Relaxed structures: MgZnO2

In MgZnO2, every Mg atom was replaced by Ge or Sn. Each began in the structure of MgZnO2, and the atoms and the lattice relaxed within its symmetry.

GeZnO2 (R-3m), unstable to distortion according to a learned potential, relaxed in PBE (VASP):
{"group": "R-3m", "cell": {"a": 3.209, "c": 15.991}, "sites": [["Ge", "3a", 0, 0, 0], ["O", "6c", 0, 0, 0.2404], ["Zn", "3b", 0, 0, 0.5]]}

SnZnO2 (R-3m), unstable to distortion according to a learned potential, relaxed in PBE (VASP):
{"group": "R-3m", "cell": {"a": 3.293, "c": 16.943}, "sites": [["O", "6c", 0, 0, 0.2342], ["Sn", "3a", 0, 0, 0], ["Zn", "3b", 0, 0, 0.5]]}
